Relaxed structures: Ta4Ni3

One point defect at a time was put into Ta4Ni3: Ta vacancy (14-fold site); Ni-on-Ta antisite (14-fold site). The perfect cell has 28 atoms. Its lattice was held, and the atoms relaxed.

Ta4Ni3 (Cmmm), relaxed in r2SCAN:
{"group": "Cmmm", "cell": {"a": 4.863, "b": 8.424, "c": 4.974}, "sites": [["Ni", "2c", 0, 0.5, 0.5], ["Ni", "4f", 0.25, 0.25, 0.5], ["Ta", "4i", 0, 0.3334, 0], ["Ta", "4k", 0, 0, 0.2467]]}

Ta4Ni3 (started in Cmmm), relaxed in PBEsol:
{"group": "P6/mmm", "cell": {"a": 4.837, "c": 4.955}, "sites": [["Ni", "3g", 0, 0.5, 0.5], ["Ta", "2c", "1/3", "2/3", 0], ["Ta", "2e", 0, 0, 0.2469]]}

A neutral Ta vacancy (14-fold site) in Ta4Ni3 (Cmmm), 28-atom cell, relaxed in r2SCAN:
27
Lattice="-2.4317 -4.2118 4.9738 2.4317 4.2118 4.9738 -9.7268 0 0" pbc="T T T"
Ta -4.863 0 1.212
Ni -7.287 0.008 2.464
Ni -2.44 -0.008 2.464
Ta 0 0 3.407
Ta -4.863 0 3.722
Ta -9.718 -2.773 4.987
Ta -4.867 -2.806 5.009
Ta -7.326 -1.386 4.977
Ta -2.406 -1.38 4.988
Ta -7.321 1.38 4.988
Ta -2.401 1.386 4.977
Ta -4.86 2.806 5.009
Ta -0.009 2.773 4.987
Ta -4.863 0 6.186
Ta 0 0 6.185
Ni -6.086 -2.102 7.448
Ni -3.645 -2.095 7.438
Ni -6.082 2.095 7.438
Ni -3.641 2.102 7.448
Ni -8.512 -2.085 7.475
Ni -1.191 -2.062 7.496
Ni -7.314 -0.009 7.475
Ni -2.413 0.009 7.475
Ni -1.215 2.085 7.475
Ni 1.191 2.062 7.496
Ta -4.863 0 8.695
Ta 0 0 9.013

A neutral Ta vacancy (14-fold site) in Ta4Ni3 (Cmmm), 28-atom cell, relaxed in PBEsol:
27
Lattice="-2.4187 -4.1893 4.9552 2.4187 4.1893 4.9552 -9.6747 0 0" pbc="T T T"
Ta -4.837 0 1.207
Ni -7.248 0.008 2.455
Ni -2.427 -0.008 2.455
Ta 0 0 3.382
Ta -4.837 0 3.706
Ta -9.667 -2.758 4.971
Ta -4.841 -2.791 4.99
Ta -7.286 -1.379 4.956
Ta -2.393 -1.374 4.972
Ta -7.282 1.374 4.972
Ta -2.389 1.379 4.956
Ta -4.834 2.791 4.99
Ta -0.007 2.758 4.971
Ta -4.837 0 6.163
Ta 0 0 6.161
Ni -8.467 -2.074 7.448
Ni -6.052 -2.091 7.42
Ni -3.626 -2.084 7.41
Ni -7.274 -0.009 7.447
Ni -2.401 0.009 7.447
Ni -6.049 2.084 7.41
Ni -3.623 2.091 7.42
Ni -1.208 2.074 7.448
Ni -1.185 -2.052 7.471
Ni 1.185 2.052 7.471
Ta -4.837 0 8.662
Ta 0 0 8.986

A neutral Ni-on-Ta antisite (14-fold site) in Ta4Ni3 (Cmmm), 28-atom cell, relaxed in r2SCAN:
28
Lattice="-2.4317 -4.2118 4.9738 2.4317 4.2118 4.9738 -9.7268 0 0" pbc="T T T"
Ni 0 0 1.132
Ta -4.863 0 1.208
Ni -3.649 -2.118 2.514
Ni -7.294 0.005 2.474
Ni -2.433 -0.005 2.474
Ni -6.078 2.118 2.514
Ta 0 0 3.574
Ta -4.863 0 3.722
Ta -9.734 -2.797 5.022
Ta -4.851 -2.815 5.035
Ta -7.306 -1.398 4.992
Ta -2.419 -1.406 5.023
Ta -7.308 1.406 5.023
Ta -2.421 1.398 4.992
Ta -4.875 2.815 5.035
Ta 0.008 2.797 5.022
Ta 0 0 6.125
Ta -4.863 0 6.182
Ni -3.644 -2.102 7.448
Ni -6.083 2.102 7.448
Ni -6.088 -2.101 7.465
Ni -1.207 -2.09 7.472
Ni -7.304 -0.007 7.488
Ni -2.422 0.007 7.488
Ni -3.639 2.101 7.465
Ni 1.207 2.09 7.472
Ta -4.863 0 8.696
Ta 0 0 8.707

A neutral Ni-on-Ta antisite (14-fold site) in Ta4Ni3 (Cmmm), 28-atom cell, relaxed in PBEsol:
28
Lattice="-2.4187 -4.1893 4.9552 2.4187 4.1893 4.9552 -9.6747 0 0" pbc="T T T"
Ni 0 0 1.137
Ta -4.837 0 1.203
Ni -6.039 -2.099 2.484
Ni -3.629 -2.106 2.504
Ni -7.256 0.005 2.466
Ni -2.419 -0.005 2.466
Ni -6.046 2.106 2.504
Ni -3.635 2.099 2.484
Ta 0 0 3.564
Ta -4.837 0 3.706
Ta -9.683 -2.783 5
Ta -4.823 -2.801 5.016
Ta -7.267 -1.39 4.971
Ta -2.406 -1.4 5.001
Ta -7.268 1.4 5.001
Ta -2.408 1.39 4.971
Ta -4.852 2.801 5.016
Ta 0.008 2.783 5
Ta 0 0 6.106
Ta -4.837 0 6.158
Ni -3.623 -2.092 7.422
Ni -1.201 -2.08 7.444
Ni -6.051 2.092 7.422
Ni 1.201 2.08 7.444
Ni -7.265 -0.006 7.459
Ni -2.41 0.006 7.459
Ta -4.837 0 8.661
Ta 0 0 8.679
